Relaxed structures: Ru2Ni5Ge2Si2

In Ru2Ni5Ge2Si2, one Ni atom in 15 (next to 1 Ge, 3 Ni, 6 Ru and 4 Si) was replaced by Al, Co or Pt. All runs used one cell of 33 atoms, in which the atoms and the lattice relaxed.

Ru2Ni5Ge2Si2 (P3m1), relaxed in HISS:
{"group": "P3m1", "cell": {"a": 3.902, "c": 10.071}, "sites": [["Ge", "1b", "1/3", "2/3", 0.2499], ["Ge", "1c", "2/3", "1/3", 0.0041], ["Ni", "1a", 0, 0, 0.1221], ["Ni", "1a", 0, 0, 0.3777], ["Ni", "1a", 0, 0, 0.6258], ["Ni", "1c", "2/3", "1/3", 0.2515], ["Ni", "1c", "2/3", "1/3", 0.7164], ["Ru", "1a", 0, 0, 0.8662], ["Ru", "1b", "1/3", "2/3", 0.5298], ["Si", "1b", "1/3", "2/3", 0.7781], ["Si", "1c", "2/3", "1/3", 0.4783]]}

Al substituting for Ni (next to 1 Ge, 3 Ni, 6 Ru and 4 Si) in Ru2Ni5Ge2Si2 (P3m1), 1 in 15, relaxed in r2SCAN:
{"group": "P31m", "cell": {"a": 6.844, "c": 10.182}, "sites": [["Al", "1a", 0, 0, 0.7089], ["Ge", "1a", 0, 0, 0.0128], ["Ge", "2b", "1/3", "2/3", 0.0015], ["Ge", "3c", 0, 0.3337, 0.2475], ["Ni", "1a", 0, 0, 0.2385], ["Ni", "2b", "1/3", "2/3", 0.2535], ["Ni", "2b", "1/3", "2/3", 0.7216], ["Ni", "3c", 0, 0.6573, 0.1242], ["Ni", "3c", 0, 0.6635, 0.6247], ["Ni", "3c", 0, 0.6672, 0.3778], ["Ru", "3c", 0, 0.3277, 0.5294], ["Ru", "3c", 0, 0.6952, 0.8672], ["Si", "1a", 0, 0, 0.4588], ["Si", "2b", "1/3", "2/3", 0.4818], ["Si", "3c", 0, 0.3624, 0.784]]}

Al substituting for Ni (next to 1 Ge, 3 Ni, 6 Ru and 4 Si) in Ru2Ni5Ge2Si2 (P3m1), 1 in 15, relaxed in PBEsol:
{"group": "P31m", "cell": {"a": 6.836, "c": 10.132}, "sites": [["Al", "1a", 0, 0, 0.2917], ["Ge", "1a", 0, 0, 0.9884], ["Ge", "2b", "1/3", "2/3", 0.9988], ["Ge", "3c", 0, 0.6662, 0.7541], ["Ni", "1a", 0, 0, 0.7626], ["Ni", "2b", "1/3", "2/3", 0.2761], ["Ni", "2b", "1/3", "2/3", 0.7469], ["Ni", "3c", 0, 0.3332, 0.6225], ["Ni", "3c", 0, 0.3379, 0.3754], ["Ni", "3c", 0, 0.3426, 0.8755], ["Ru", "3c", 0, 0.3047, 0.1321], ["Ru", "3c", 0, 0.6732, 0.4709], ["Si", "1a", 0, 0, 0.5425], ["Si", "2b", "1/3", "2/3", 0.5174], ["Si", "3c", 0, 0.6376, 0.2149]]}

Al substituting for Ni (next to 1 Ge, 3 Ni, 6 Ru and 4 Si) in Ru2Ni5Ge2Si2 (P3m1), 1 in 15, relaxed in HSE06:
{"group": "P31m", "cell": {"a": 6.81, "c": 10.207}, "sites": [["Al", "1a", 0, 0, 0.293], ["Ge", "1a", 0, 0, 0.9855], ["Ge", "2b", "1/3", "2/3", 0.0011], ["Ge", "3c", 0, 0.6662, 0.7536], ["Ni", "1a", 0, 0, 0.7603], ["Ni", "2b", "1/3", "2/3", 0.2793], ["Ni", "2b", "1/3", "2/3", 0.7427], ["Ni", "3c", 0, 0.3319, 0.6225], ["Ni", "3c", 0, 0.3352, 0.3756], ["Ni", "3c", 0, 0.3452, 0.8777], ["Ru", "3c", 0, 0.2996, 0.1347], ["Ru", "3c", 0, 0.6722, 0.4707], ["Si", "1a", 0, 0, 0.542], ["Si", "2b", "1/3", "2/3", 0.5177], ["Si", "3c", 0, 0.6324, 0.2111]]}

Co substituting for Ni (next to 1 Ge, 3 Ni, 6 Ru and 4 Si) in Ru2Ni5Ge2Si2 (P3m1), 1 in 15, relaxed in r2SCAN:
{"group": "P31m", "cell": {"a": 6.835, "c": 10.082}, "sites": [["Co", "1a", 0, 0, 0.2711], ["Ge", "1a", 0, 0, 0.9996], ["Ge", "2b", "1/3", "2/3", 0.9957], ["Ge", "3c", 0, 0.6669, 0.7502], ["Ni", "1a", 0, 0, 0.7427], ["Ni", "2b", "1/3", "2/3", 0.2865], ["Ni", "2b", "1/3", "2/3", 0.7553], ["Ni", "3c", 0, 0.3249, 0.8764], ["Ni", "3c", 0, 0.3299, 0.3738], ["Ni", "3c", 0, 0.3354, 0.6223], ["Ru", "3c", 0, 0.3431, 0.1309], ["Ru", "3c", 0, 0.6642, 0.4716], ["Si", "1a", 0, 0, 0.5124], ["Si", "2b", "1/3", "2/3", 0.5242], ["Si", "3c", 0, 0.6702, 0.225]]}

Co substituting for Ni (next to 1 Ge, 3 Ni, 6 Ru and 4 Si) in Ru2Ni5Ge2Si2 (P3m1), 1 in 15, relaxed in PBEsol:
{"group": "P31m", "cell": {"a": 6.825, "c": 10.038}, "sites": [["Co", "1a", 0, 0, 0.2572], ["Ge", "1a", 0, 0, 0.0006], ["Ge", "2b", "1/3", "2/3", 0.9975], ["Ge", "3c", 0, 0.6672, 0.7523], ["Ni", "1a", 0, 0, 0.7375], ["Ni", "2b", "1/3", "2/3", 0.2886], ["Ni", "2b", "1/3", "2/3", 0.7584], ["Ni", "3c", 0, 0.3206, 0.8762], ["Ni", "3c", 0, 0.3232, 0.3733], ["Ni", "3c", 0, 0.3351, 0.6228], ["Ru", "3c", 0, 0.3484, 0.1296], ["Ru", "3c", 0, 0.6603, 0.4723], ["Si", "1a", 0, 0, 0.5059], ["Si", "2b", "1/3", "2/3", 0.5272], ["Si", "3c", 0, 0.67, 0.2254]]}

Co substituting for Ni (next to 1 Ge, 3 Ni, 6 Ru and 4 Si) in Ru2Ni5Ge2Si2 (P3m1), 1 in 15, relaxed in HSE06:
{"group": "P31m", "cell": {"a": 6.808, "c": 10.076}, "sites": [["Co", "1a", 0, 0, 0.7217], ["Ge", "1a", 0, 0, 0.9995], ["Ge", "2b", "1/3", "2/3", 0.0047], ["Ge", "3c", 0, 0.3332, 0.2478], ["Ni", "1a", 0, 0, 0.2552], ["Ni", "2b", "1/3", "2/3", 0.2501], ["Ni", "2b", "1/3", "2/3", 0.7173], ["Ni", "3c", 0, 0.6648, 0.3785], ["Ni", "3c", 0, 0.666, 0.6259], ["Ni", "3c", 0, 0.6709, 0.1218], ["Ru", "3c", 0, 0.3333, 0.5306], ["Ru", "3c", 0, 0.6608, 0.8651], ["Si", "1a", 0, 0, 0.4824], ["Si", "2b", "1/3", "2/3", 0.4781], ["Si", "3c", 0, 0.3281, 0.7772]]}

Pt substituting for Ni (next to 1 Ge, 3 Ni, 6 Ru and 4 Si) in Ru2Ni5Ge2Si2 (P3m1), 1 in 15, relaxed in r2SCAN:
{"group": "P31m", "cell": {"a": 6.862, "c": 10.153}, "sites": [["Ge", "1a", 0, 0, 0.0052], ["Ge", "2b", "1/3", "2/3", 0.0057], ["Ge", "3c", 0, 0.3334, 0.2527], ["Ni", "1a", 0, 0, 0.2367], ["Ni", "2b", "1/3", "2/3", 0.2519], ["Ni", "2b", "1/3", "2/3", 0.7239], ["Ni", "3c", 0, 0.6499, 0.6239], ["Ni", "3c", 0, 0.6611, 0.1244], ["Ni", "3c", 0, 0.6642, 0.3765], ["Pt", "1a", 0, 0, 0.7057], ["Ru", "3c", 0, 0.3254, 0.5256], ["Ru", "3c", 0, 0.6718, 0.8708], ["Si", "1a", 0, 0, 0.4603], ["Si", "2b", "1/3", "2/3", 0.4838], ["Si", "3c", 0, 0.343, 0.78]]}

Pt substituting for Ni (next to 1 Ge, 3 Ni, 6 Ru and 4 Si) in Ru2Ni5Ge2Si2 (P3m1), 1 in 15, relaxed in PBEsol:
{"group": "P31m", "cell": {"a": 6.851, "c": 10.101}, "sites": [["Ge", "1a", 0, 0, 0.9966], ["Ge", "2b", "1/3", "2/3", 0.9952], ["Ge", "3c", 0, 0.6666, 0.7491], ["Ni", "1a", 0, 0, 0.7649], ["Ni", "2b", "1/3", "2/3", 0.2731], ["Ni", "2b", "1/3", "2/3", 0.7481], ["Ni", "3c", 0, 0.3363, 0.6237], ["Ni", "3c", 0, 0.3394, 0.8753], ["Ni", "3c", 0, 0.3508, 0.3761], ["Pt", "1a", 0, 0, 0.2941], ["Ru", "3c", 0, 0.3273, 0.1284], ["Ru", "3c", 0, 0.6757, 0.4747], ["Si", "1a", 0, 0, 0.5411], ["Si", "2b", "1/3", "2/3", 0.5151], ["Si", "3c", 0, 0.6571, 0.2195]]}

Pt substituting for Ni (next to 1 Ge, 3 Ni, 6 Ru and 4 Si) in Ru2Ni5Ge2Si2 (P3m1), 1 in 15, relaxed in HISS:
{"group": "P31m", "cell": {"a": 6.797, "c": 10.105}, "sites": [["Ge", "1a", 0, 0, 0.9936], ["Ge", "2b", "1/3", "2/3", 0.9948], ["Ge", "3c", 0, 0.334, 0.7476], ["Ni", "1a", 0, 0, 0.7578], ["Ni", "2b", "1/3", "2/3", 0.2798], ["Ni", "2b", "1/3", "2/3", 0.7455], ["Ni", "3c", 0, 0.6524, 0.3763], ["Ni", "3c", 0, 0.6618, 0.8775], ["Ni", "3c", 0, 0.6654, 0.6235], ["Pt", "1a", 0, 0, 0.2922], ["Ru", "3c", 0, 0.3277, 0.4732], ["Ru", "3c", 0, 0.6701, 0.1322], ["Si", "1a", 0, 0, 0.5362], ["Si", "2b", "1/3", "2/3", 0.518], ["Si", "3c", 0, 0.3435, 0.2177]]}

Pt substituting for Ni (next to 1 Ge, 3 Ni, 6 Ru and 4 Si) in Ru2Ni5Ge2Si2 (P3m1), 1 in 15, relaxed in HSE06:
{"group": "P31m", "cell": {"a": 6.836, "c": 10.144}, "sites": [["Ge", "1a", 0, 0, 0.0055], ["Ge", "2b", "1/3", "2/3", 0.0047], ["Ge", "3c", 0, 0.6661, 0.2515], ["Ni", "1a", 0, 0, 0.2409], ["Ni", "2b", "1/3", "2/3", 0.2544], ["Ni", "2b", "1/3", "2/3", 0.7211], ["Ni", "3c", 0, 0.3346, 0.3765], ["Ni", "3c", 0, 0.3383, 0.1225], ["Ni", "3c", 0, 0.3476, 0.6235], ["Pt", "1a", 0, 0, 0.7075], ["Ru", "3c", 0, 0.3296, 0.8682], ["Ru", "3c", 0, 0.6726, 0.5269], ["Si", "1a", 0, 0, 0.4635], ["Si", "2b", "1/3", "2/3", 0.4827], ["Si", "3c", 0, 0.6569, 0.7832]]}
